Relaxed structures: Sc2SeS

Films of Sc2SeS with (11-20) faces were cut to different thicknesses. Each has the bulk's composition, and bare surfaces. Indices refer to the conventional cell of the ordered crystal (R3m). The in-plane lattice was held at the bulk's, and all atoms relaxed.

Sc2SeS (R3m), relaxed in PBEsol:
{"group": "R3m", "cell": {"a": 3.634, "c": 19.219}, "sites": [["S", "3a", 0, 0, 0.5945], ["Sc", "3a", 0, 0, 0.0001], ["Sc", "3a", 0, 0, 0.1854], ["Se", "3a", 0, 0, 0.4246]]}

Sc2SeS (R3m), relaxed in r2SCAN+rVV10:
{"group": "R3m", "cell": {"a": 3.671, "c": 19.356}, "sites": [["S", "3a", 0, 0, 0.405], ["Sc", "3a", 0, 0, 0.8148], ["Sc", "3a", 0, 0, 0.9999], ["Se", "3a", 0, 0, 0.5758]]}

The (11-20) surface of Sc2SeS (R3m), 5.5 Å film, relaxed in r2SCAN:
12
Lattice="6.8076 -0.0091 0 -1.9865 6.0655 0 0 0 16.6342" pbc="T T F"
Se 4.885 0.587 6.294
S -0.42 5.423 6.396
Sc 5.774 3.042 6.697
Sc 2.491 1.616 6.808
Sc 6.729 0.073 8.317
S 0.708 2.507 8.317
Se 3.773 3.576 8.317
Sc 1.364 5.112 8.317
Sc 2.491 1.616 9.826
Sc 5.774 3.042 9.937
S -0.42 5.423 10.239
Se 4.885 0.587 10.34

The (11-20) surface of Sc2SeS (R3m), 5.5 Å film, relaxed in PBEsol:
12
Lattice="6.7413 0 0 -1.9592 5.982 0 0 0 16.6342" pbc="T T F"
Se 4.824 0.556 6.336
S -0.397 5.358 6.405
Sc 5.721 3.006 6.712
Sc 2.46 1.626 6.798
Sc 6.679 0.092 8.317
S 0.712 2.487 8.317
Se 3.741 3.526 8.317
Sc 1.359 5.023 8.317
Sc 2.46 1.626 9.836
Sc 5.721 3.006 9.922
S -0.397 5.358 10.229
Se 4.824 0.556 10.298

The (11-20) surface of Sc2SeS (R3m), 5.5 Å film, relaxed in r2SCAN+rVV10:
12
Lattice="6.7915 -0.0057 0 -1.9788 6.0419 0 0 0 16.6342" pbc="T T F"
Se 4.871 0.575 6.302
S -0.416 5.407 6.397
Sc 5.762 3.03 6.689
Sc 2.484 1.623 6.805
Sc 6.716 0.077 8.317
S 0.704 2.503 8.317
Se 3.771 3.561 8.317
Sc 1.367 5.09 8.317
Sc 2.484 1.623 9.829
Sc 5.762 3.03 9.945
S -0.416 5.407 10.238
Se 4.871 0.575 10.332

The (11-20) surface of Sc2SeS (R3m), 7.3 Å film, relaxed in r2SCAN:
16
Lattice="6.8076 -0.0091 0 -1.9865 6.0655 0 0 0 18.4513" pbc="T T F"
Se 4.877 0.601 6.282
S -0.396 5.423 6.359
Sc 5.762 3.043 6.73
Sc 2.503 1.631 6.843
Sc 6.779 0.027 8.246
S 0.664 2.47 8.348
Se 3.779 3.547 8.334
Sc 1.387 4.994 8.263
Se 4.772 0.515 10.118
S -0.329 5.503 10.103
Sc 2.38 1.961 10.188
Sc 5.785 3.06 10.205
Sc 1.51 4.664 11.608
Sc 6.755 0.01 11.721
S 0.598 2.39 12.093
Se 3.884 3.634 12.169

The (11-20) surface of Sc2SeS (R3m), 7.3 Å film, relaxed in PBEsol:
16
Lattice="6.7413 0 0 -1.9592 5.982 0 0 0 18.4513" pbc="T T F"
Se 4.81 0.567 6.344
S -0.374 5.352 6.375
Sc 2.465 1.639 6.847
Sc 5.707 3.001 6.781
Sc 6.721 0.043 8.254
Sc 1.388 4.929 8.254
S 0.679 2.451 8.377
Se 3.741 3.497 8.365
Se 4.721 0.506 10.086
S -0.3 5.442 10.074
Sc 2.367 1.938 10.198
Sc 5.741 3.034 10.198
Sc 1.486 4.63 11.605
Sc 6.686 0.01 11.671
S 0.606 2.361 12.076
Se 3.831 3.558 12.107

The (11-20) surface of Sc2SeS (R3m), 7.3 Å film, relaxed in r2SCAN+rVV10:
16
Lattice="6.7915 -0.0057 0 -1.9788 6.0419 0 0 0 18.4513" pbc="T T F"
Se 4.861 0.589 6.296
S -0.395 5.407 6.359
Sc 5.755 3.03 6.727
Sc 2.493 1.637 6.838
Sc 6.763 0.03 8.25
Se 3.775 3.533 8.337
Sc 1.39 4.978 8.259
S 0.665 2.464 8.355
Se 4.765 0.512 10.114
S -0.325 5.485 10.096
Sc 2.379 1.957 10.192
Sc 5.774 3.051 10.202
Sc 1.503 4.658 11.613
Sc 6.744 0.009 11.725
S 0.594 2.386 12.092
Se 3.872 3.61 12.155

The (11-20) surface of Sc2SeS (R3m), 9.1 Å film, relaxed in r2SCAN:
20
Lattice="6.8076 -0.0091 0 -1.9865 6.0655 0 0 0 20.2684" pbc="T T F"
Se 4.902 0.584 6.262
S -0.379 5.412 6.37
Sc 5.742 3.046 6.706
Sc 2.521 1.61 6.828
Sc 6.762 0.033 8.223
S 0.68 2.493 8.307
Se 3.778 3.54 8.304
Sc 1.389 5.043 8.284
Se 4.803 0.473 10.134
Sc 2.403 1.855 10.134
Sc 5.794 3.019 10.134
S -0.403 5.472 10.134
Sc 6.762 0.033 12.045
S 0.68 2.493 11.961
Se 3.778 3.54 11.964
Sc 1.389 5.043 11.984
Sc 2.521 1.61 13.441
Sc 5.742 3.046 13.562
S -0.379 5.412 13.899
Se 4.902 0.584 14.006

The (11-20) surface of Sc2SeS (R3m), 9.1 Å film, relaxed in PBEsol:
20
Lattice="6.7413 0 0 -1.9592 5.982 0 0 0 20.2684" pbc="T T F"
Se 4.829 0.543 6.346
S -0.364 5.347 6.405
Sc 2.482 1.624 6.828
Sc 5.688 3.003 6.756
Sc 6.711 0.047 8.261
S 0.688 2.469 8.334
Se 3.742 3.49 8.342
Sc 1.387 4.955 8.297
Se 4.746 0.473 10.134
Sc 2.378 1.862 10.134
Sc 5.753 2.995 10.134
S -0.359 5.414 10.134
S 0.688 2.469 11.935
Se 3.742 3.49 11.926
Sc 6.711 0.047 12.007
Sc 1.387 4.955 11.971
Sc 2.482 1.624 13.44
Sc 5.688 3.003 13.513
Se 4.829 0.543 13.923
S -0.364 5.347 13.863

The (11-20) surface of Sc2SeS (R3m), 9.1 Å film, relaxed in r2SCAN+rVV10:
20
Lattice="6.7915 -0.0057 0 -1.9788 6.0419 0 0 0 20.2684" pbc="T T F"
Se 4.884 0.57 6.283
S -0.379 5.396 6.375
Sc 5.733 3.032 6.704
Sc 2.509 1.618 6.823
Sc 6.75 0.037 8.234
S 0.678 2.487 8.314
Se 3.774 3.526 8.312
Sc 1.393 5.02 8.283
Se 4.792 0.472 10.134
Sc 2.4 1.859 10.134
Sc 5.782 3.012 10.134
S -0.391 5.455 10.134
Sc 6.75 0.037 12.035
S 0.678 2.487 11.954
Se 3.774 3.526 11.957
Sc 1.393 5.02 11.986
Sc 2.509 1.618 13.446
Sc 5.733 3.032 13.565
S -0.379 5.396 13.894
Se 4.884 0.57 13.986

The (11-20) surface of Sc2SeS (R3m), 10.9 Å film, relaxed in r2SCAN:
24
Lattice="6.8076 -0.0091 0 -1.9865 6.0655 0 0 0 22.0855" pbc="T T F"
Se 4.882 0.593 6.257
S -0.387 5.432 6.347
Sc 5.794 3.038 6.682
Sc 2.488 1.645 6.775
Sc 6.772 0.043 8.218
Sc 1.39 5.012 8.226
S 0.685 2.486 8.328
Se 3.791 3.536 8.272
Se 4.791 0.456 10.107
Sc 2.392 1.893 10.115
Sc 5.8 3.003 10.116
S -0.366 5.469 10.11
S 0.628 2.437 11.976
Se 3.797 3.489 11.978
Sc 1.399 4.925 11.97
Sc 4.807 6.035 11.97
Se 4.785 0.503 13.814
S -0.308 5.519 13.757
Sc 2.384 1.979 13.859
Sc 5.779 3.076 13.868
Sc 1.495 4.678 15.311
Sc 6.787 0.005 15.403
S 0.606 2.399 15.738
Se 3.889 3.625 15.829

The (11-20) surface of Sc2SeS (R3m), 10.9 Å film, relaxed in PBEsol:
24
Lattice="6.7413 0 0 -1.9592 5.982 0 0 0 22.0855" pbc="T T F"
Se 4.81 0.552 6.346
S -0.365 5.356 6.392
Sc 2.451 1.652 6.797
Sc 5.727 2.995 6.756
Sc 6.715 0.057 8.254
Se 3.751 3.483 8.329
Sc 1.389 4.933 8.26
S 0.695 2.461 8.367
Se 4.741 0.459 10.115
Sc 2.371 1.886 10.147
Sc 5.757 2.976 10.139
S -0.335 5.41 10.111
Sc 1.391 4.877 11.939
Sc 4.778 5.967 11.946
S 0.644 2.419 11.974
Se 3.762 3.45 11.971
S -0.284 5.452 13.719
Se 4.73 0.492 13.756
Sc 2.368 1.942 13.826
Sc 5.735 3.048 13.831
Sc 6.706 0.004 15.329
Sc 1.471 4.643 15.289
S 0.614 2.365 15.693
Se 3.83 3.543 15.739

The (11-20) surface of Sc2SeS (R3m), 10.9 Å film, relaxed in r2SCAN+rVV10:
24
Lattice="6.7915 -0.0057 0 -1.9788 6.0419 0 0 0 22.0855" pbc="T T F"
Se 4.865 0.579 6.279
S -0.387 5.414 6.356
Sc 5.783 3.025 6.685
Sc 2.478 1.651 6.775
Sc 6.757 0.045 8.228
Sc 1.393 4.994 8.231
S 0.684 2.48 8.337
Se 3.787 3.52 8.285
Se 4.78 0.456 10.11
Sc 2.39 1.89 10.121
Sc 5.788 2.996 10.123
S -0.358 5.452 10.11
S 0.632 2.431 11.976
Se 3.791 3.477 11.975
Sc 1.4 4.911 11.964
Sc 4.798 6.017 11.962
S -0.306 5.5 13.748
Se 4.776 0.5 13.801
Sc 2.383 1.973 13.855
Sc 5.767 3.066 13.857
Sc 1.489 4.672 15.311
Sc 6.772 0.004 15.4
S 0.603 2.393 15.73
Se 3.876 3.6 15.807
